Relaxed structures: NaLaAuBi

In NaLaAuBi, every Bi atom was replaced by P, As or Sb. Each began in the structure of NaLaAuBi, and the atoms and the lattice relaxed within its symmetry.

NaLaAuBi (F-43m), relaxed in PBEsol (VASP):
{"group": "F-43m", "cell": {"a": 7.519}, "sites": [["Au", "4c", 0.25, 0.25, 0.25], ["Bi", "4d", 0.25, 0.25, 0.75], ["La", "4b", 0, 0, 0.5], ["Na", "4a", 0, 0, 0]]}

NaLaAuBi (F-43m), relaxed in WC (Quantum ESPRESSO):
{"group": "F-43m", "cell": {"a": 7.533}, "sites": [["Au", "4c", 0.25, 0.25, 0.25], ["Bi", "4d", 0.25, 0.25, 0.75], ["La", "4b", 0, 0, 0.5], ["Na", "4a", 0, 0, 0]]}

NaLaAuBi (F-43m), relaxed in SCAN (GPAW):
{"group": "F-43m", "cell": {"a": 7.578}, "sites": [["Au", "4c", 0.25, 0.25, 0.25], ["Bi", "4d", 0.25, 0.25, 0.75], ["La", "4b", 0, 0, 0.5], ["Na", "4a", 0, 0, 0]]}

NaLaAuP (F-43m), relaxed in PBEsol (VASP):
{"group": "F-43m", "cell": {"a": 7.092}, "sites": [["Au", "4c", 0.25, 0.25, 0.25], ["La", "4b", 0, 0, 0.5], ["Na", "4a", 0, 0, 0], ["P", "4d", 0.25, 0.25, 0.75]]}

NaLaAuP (F-43m), relaxed in WC (Quantum ESPRESSO):
{"group": "F-43m", "cell": {"a": 7.109}, "sites": [["Au", "4c", 0.25, 0.25, 0.25], ["La", "4b", 0, 0, 0.5], ["Na", "4a", 0, 0, 0], ["P", "4d", 0.25, 0.25, 0.75]]}

NaLaAuP (F-43m), relaxed in SCAN (GPAW):
{"group": "F-43m", "cell": {"a": 7.175}, "sites": [["Au", "4c", 0.25, 0.25, 0.25], ["La", "4b", 0, 0, 0.5], ["Na", "4a", 0, 0, 0], ["P", "4d", 0.25, 0.25, 0.75]]}

NaLaAuAs (F-43m), relaxed in PBEsol (VASP):
{"group": "F-43m", "cell": {"a": 7.19}, "sites": [["As", "4d", 0.25, 0.25, 0.75], ["Au", "4c", 0.25, 0.25, 0.25], ["La", "4b", 0, 0, 0.5], ["Na", "4a", 0, 0, 0]]}

NaLaAuAs (F-43m), relaxed in WC (Quantum ESPRESSO):
{"group": "F-43m", "cell": {"a": 7.201}, "sites": [["As", "4d", 0.25, 0.25, 0.75], ["Au", "4c", 0.25, 0.25, 0.25], ["La", "4b", 0, 0, 0.5], ["Na", "4a", 0, 0, 0]]}

NaLaAuAs (F-43m), relaxed in SCAN (GPAW):
{"group": "F-43m", "cell": {"a": 7.267}, "sites": [["As", "4d", 0.25, 0.25, 0.75], ["Au", "4c", 0.25, 0.25, 0.25], ["La", "4b", 0, 0, 0.5], ["Na", "4a", 0, 0, 0]]}

NaLaAuSb (F-43m), relaxed in PBEsol (VASP):
{"group": "F-43m", "cell": {"a": 7.436}, "sites": [["Au", "4c", 0.25, 0.25, 0.25], ["La", "4b", 0, 0, 0.5], ["Na", "4a", 0, 0, 0], ["Sb", "4d", 0.25, 0.25, 0.75]]}

NaLaAuSb (F-43m), relaxed in WC (Quantum ESPRESSO):
{"group": "F-43m", "cell": {"a": 7.449}, "sites": [["Au", "4c", 0.25, 0.25, 0.25], ["La", "4b", 0, 0, 0.5], ["Na", "4a", 0, 0, 0], ["Sb", "4d", 0.25, 0.25, 0.75]]}

NaLaAuSb (F-43m), relaxed in SCAN (GPAW):
{"group": "F-43m", "cell": {"a": 7.499}, "sites": [["Au", "4c", 0.25, 0.25, 0.25], ["La", "4b", 0, 0, 0.5], ["Na", "4a", 0, 0, 0], ["Sb", "4d", 0.25, 0.25, 0.75]]}

NaLaAuSb (F-43m), held on the lattice of NaLaAuBi, relaxed in r2SCAN (VASP):
{"group": "F-43m", "cell": {"a": 7.625}, "sites": [["Au", "4c", 0.25, 0.25, 0.25], ["La", "4b", 0, 0, 0.5], ["Na", "4a", 0, 0, 0], ["Sb", "4d", 0.25, 0.25, 0.75]]}

NaLaAuSb (F-43m), held on the lattice of NaLaAuBi, relaxed in PBEsol (VASP):
{"group": "F-43m", "cell": {"a": 7.519}, "sites": [["Au", "4c", 0.25, 0.25, 0.25], ["La", "4b", 0, 0, 0.5], ["Na", "4a", 0, 0, 0], ["Sb", "4d", 0.25, 0.25, 0.75]]}

NaLaAuSb (F-43m), held on the lattice of NaLaAuBi, relaxed in WC (Quantum ESPRESSO):
{"group": "F-43m", "cell": {"a": 7.532}, "sites": [["Au", "4c", 0.25, 0.25, 0.25], ["La", "4b", 0, 0, 0.5], ["Na", "4a", 0, 0, 0], ["Sb", "4d", 0.25, 0.25, 0.75]]}

NaLaAuSb (F-43m), held on the lattice of NaLaAuBi, relaxed in SCAN (GPAW):
{"group": "F-43m", "cell": {"a": 7.578}, "sites": [["Au", "4c", 0.25, 0.25, 0.25], ["La", "4b", 0, 0, 0.5], ["Na", "4a", 0, 0, 0], ["Sb", "4d", 0.25, 0.25, 0.75]]}
